Computed properties of VTaNbC3 (I4mm)

VTaNbC3 was modelled from TiTaNbC3 (I4mm; itself made from TaC by substitution) by replacing Ti by V.

Method
We optimised the atoms and lattice with plane-wave PBEsol in VASP, keeping the symmetry. For comparison we relaxed it with the machine-learned potential PET-MAD-S 1.6.

Computing times, on virtual CPUs of a shared server
Method | k-points | One run
PBEsol (VASP) | 12×12×12 | 1.8 min on 1 CPU
r2SCAN (VASP) | 12×12×12 | 2.2 min on 2 CPUs
PET-MAD-S 1.6 | n/a | under 1 s on 1 CPU
One run is the wall time to compute the 6-atom cell from scratch, at fixed geometry with those k-points, plus any analysis of its bands, orbitals and charges, which differs between methods.

The formation energy's elemental references include diamond-cubic C. The plasma energy is the unscreened one, from the bands' slopes on the Fermi surface, which was sampled on a fine grid of its own, and not on the k-mesh. It is not the plasmon's energy, which is shifted by transitions between bands. Among metals that have been measured, Drude fits to optical data mostly come within 10% of such values for simple and noble metals. They are up to about 40% lower for transition metals and their compounds, and lower still for strongly correlated ones. The mean over directions is a root mean square, and can be far from the value in any one direction: here the values in the basal plane and along c differ by a factor of up to 1.9. Spin-orbit coupling can matter with Ta: in tests on metals with 5d elements, it lowered the plasma energy by 5% typically and 17% at most. The product ρλ of resistivity and mean free path follows from the Fermi surface alone, which was sampled on a fine grid of its own, and not on the k-mesh. It assumes one mean free path λ for all electrons, and gives neither ρ nor λ by itself. The smaller it is, the less resistivity a thin film's or wire's surfaces add. As a guide to real films it is rough: among metals that have been measured, fits to resistivity against thickness match it for some, and are larger for most, at times tenfold. The mean over directions is a harmonic one, and can be far from the value in any one direction: here the values in the basal plane and along c differ by a factor of up to 3.1. Spin-orbit coupling can matter with Ta: in tests on W and Pt, it raised ρλ by 10 to 25%.

Structure
data_VTaNbC3
_symmetry_space_group_name_H-M 'I4mm'
_symmetry_Int_Tables_number 107
_cell_length_a 3.085
_cell_length_b 3.085
_cell_length_c 13.089
_cell_angle_alpha 90
_cell_angle_beta 90
_cell_angle_gamma 90
loop_
_atom_site_label
_atom_site_fract_x
_atom_site_fract_y
_atom_site_fract_z
C1 0 0 0.17
C2 0 0 0.8327
C3 0 0 0.4974
V1 0 0 0.335
Nb1 0 0 0.994
Ta1 0 0 0.6709

Properties
Method | Formation energy (eV/atom) | Volume per atom (Å³) | Drude plasma energy (mean over directions), in eV | Resistivity times mean free path, ρλ (mean over directions), in 10⁻¹⁶ Ω m²
PBEsol | −0.568 | 10.38 | 5.72 | 8.84
PET-MAD-S 1.6 | −0.645 | 10.58 | n/a | n/a

It has no band gap in PBEsol.

Stability
At 0 K, PET-MAD-S 1.6 finds it unstable, with imaginary vibration in a supercell of 24 atoms (down to 144i cm⁻¹).